Monoclinic CsK3Cd4Sb4 from first principles

CsK3Cd4Sb4 was derived from CsK3Hg4Sb4 (P2/m; itself made from KHgSb by substitution) by replacing Hg by Cd.

The geometry is from PBE (VASP, 450 eV cutoff) under symmetry constraints. Values from the machine-learned potential PET-MAD-S 1.6+D3(BJ) follow a separate relaxation.

Computing times, on virtual CPUs of a shared server
Method | k-points | One run
PBE (VASP) | 3×6×3 | 3.9 min on 2 CPUs
PET-MAD-S 1.6+D3(BJ) | n/a | under 1 s on 1 CPU
One run is the wall time to compute the 12-atom cell from scratch, at fixed geometry with those k-points, plus any analysis of its bands, orbitals and charges, which differs between methods.

Property | PBE | PET-MAD-S 1.6+D3(BJ)
Formation energy (eV/atom) | −0.395 | −0.508
Volume per atom (Å³) | 37.71 | 34.81
Bulk modulus (GPa) | n/a | 25

It has no band gap in PBE.

At 0 K, PET-MAD-S 1.6+D3(BJ) finds no imaginary vibration in a supercell of 48 atoms.

The crystal is monoclinic (P2/m). Its primitive cell in POSCAR format:
CsK3Cd4Sb4
1.0
8.4812 0 -0.0168
0 4.8794 0
-0.062 0 10.9356
K Sb Cs Cd
3 4 1 4
Direct
0 0 0
0 0 0.5
0.5 0.5 0.5
0.8376 0.5 0.7523
0.1624 0.5 0.2477
0.3346 0 0.7311
0.6654 0 0.2689
0.5 0.5 0
0.1676 0.5 0.7354
0.8324 0.5 0.2646
0.6692 0 0.7344
0.3308 0 0.2656